Computed properties of Zr4S7Se (Pm)

Zr4S7Se was built from Mo4S7Se (Pm; itself made from MoS2 by substitution) by replacing Mo by Zr.

PBE+D3(BJ): plane-wave DFT (VASP), gave the structure
PBE0@PBE: hybrid DFT (GPAW), at the PBE+D3(BJ) geometry

Computing times, on virtual CPUs of a shared server
Method | k-points | One run
PBE+D3(BJ) (VASP) | 6×11×3 | not given
PBE0@PBE (GPAW) | 4×6×2 | 8.6 min on 8 CPUs
One run is the wall time to compute the 12-atom cell from scratch, at fixed geometry with those k-points, plus any analysis of its bands, orbitals and charges, which differs between methods.

The formation energy's elemental references include the S8 molecule.

The crystal is monoclinic (Pm). Its primitive cell in extended XYZ format, in Å:
12
Lattice="0 -0.0058 -6.1588 3.5595 0 0 0 -12.0399 -0.0144" pbc="T T T"
S 1.78 -4.644 -5.217
S 0 -7.416 -4.028
S 1.78 -1.53 -5.076
S 0 -4.54 -1.994
S 1.78 -7.457 -1.095
S 0 -1.42 -2.134
S 1.78 -10.591 -0.97
Se 0 -10.668 -4.188
Zr 1.78 -8.801 -5.15
Zr 0 -3.22 -4.115
Zr 0 -9.144 -2.035
Zr 1.78 -2.844 -1.037

Property | Method and value
Band gap (eV) | PBE+D3(BJ) gives 0.11, PBE0@PBE gives 0.91
Formation energy (eV/atom) | PBE+D3(BJ) gives −1.443
Volume per atom (Å³) | PBE+D3(BJ) gives 22.00